Computed properties of CsLiIrCl6 (P312)

The starting structure is a calculated one from the Alexandria database (agm005090463).

We optimised the atoms and lattice with plane-wave PBEsol in GPAW, keeping the symmetry. We then ran MVS (VASP) on the result. For comparison we relaxed it with the machine-learned potential MACE-MPA-0.

Computing times, on virtual CPUs of a shared AMD EPYC server
Method | k-points | One run
PBEsol (GPAW) | 6×6×5 | 5.9 min on 2 CPUs
MVS (VASP) | 6×6×5 | not given
r2SCAN (GPAW) | 6×6×5 | 6.2 min on 8 CPUs
MACE-MPA-0 | n/a | under 1 s on 1 CPU
One run is the wall time to compute the 9-atom cell from scratch, at fixed geometry with those k-points, plus any analysis of its bands, orbitals and charges, which differs between methods.

PBEsol often misses the gap of magnetic compounds like this one. MVS is the meta-GGA “made very simple”, a forerunner of SCAN. The density of states is a broadened average over interpolated bands, and can be 20% or more from the value at the Fermi level itself. The spins were started parallel, and another order may lie lower.

Property | PBEsol | MACE-MPA-0 | MVS
Formation energy (eV/atom) | −1.181 | −1.250 | n/a
Spin moment per atom (μB) | 0.11 | n/a | 0.11
Volume per atom (Å³) | 29.33 | 32.46 | n/a
Bulk modulus (GPa) | n/a | 14 | n/a
Density of states at E_F (states/eV per atom) | 0.76 | n/a | 0.66

It has no band gap in PBEsol, and the states at the Fermi level are mainly Ir d and Cl p. The hybrid HSE06 in the program VASP has no result, as it failed a test of convergence.

At 0 K, MACE-MPA-0 finds no imaginary vibration in a supercell of 72 atoms.

The crystal is trigonal (P312). Its primitive cell in JSON:
{"lattice_angstrom": [[6.2912, 0.0, 0.0], [-3.1456, 5.4483, 0.0], [0.0, 0.0, 7.7003]], "species": ["Li", "Cl", "Cl", "Cl", "Cl", "Cl", "Cl", "Cs", "Ir"], "fractional": [[0.3333, 0.6667, 0.5], [0.3738, 0.025, 0.6729], [0.975, 0.3489, 0.6729], [0.6511, 0.6262, 0.6729], [0.975, 0.6262, 0.3271], [0.6511, 0.025, 0.3271], [0.3738, 0.3489, 0.3271], [0.0, 0.0, 0.0], [0.6667, 0.3333, 0.5]]}